Relaxed structures: InGaSb2

In InGaSb2, every Sb atom was replaced by As or Bi. Each began in the structure of InGaSb2, and the atoms and the lattice relaxed within its symmetry.

InGaSb2 (Pmm2), relaxed in PBEsol (VASP):
{"group": "Pmm2", "cell": {"a": 5.65, "b": 5.655, "c": 3.13}, "sites": [["Ga", "1a", 0, 0, 0.0015], ["In", "1d", 0.5, 0.5, 0.9975], ["Sb", "1b", 0, 0.5, 0.2695], ["Sb", "1c", 0.5, 0, 0.7315]]}

InGaSb2 (Pmm2), relaxed in r2SCAN (GPAW):
{"group": "Pmm2", "cell": {"a": 5.721, "b": 5.723, "c": 3.146}, "sites": [["Ga", "1a", 0, 0, 0.0007], ["In", "1d", 0.5, 0.5, 0.9987], ["Sb", "1b", 0, 0.5, 0.2325], ["Sb", "1c", 0.5, 0, 0.768]]}

InGaBi2 (Pmm2), held on the lattice of InGaSb2, relaxed in r2SCAN (GPAW):
{"group": "Pmm2", "cell": {"a": 5.718, "b": 5.726, "c": 3.146}, "sites": [["Bi", "1b", 0, 0.5, 0.2806], ["Bi", "1c", 0.5, 0, 0.7227], ["Ga", "1a", 0, 0, 0.0025], ["In", "1d", 0.5, 0.5, 0.9942]]}
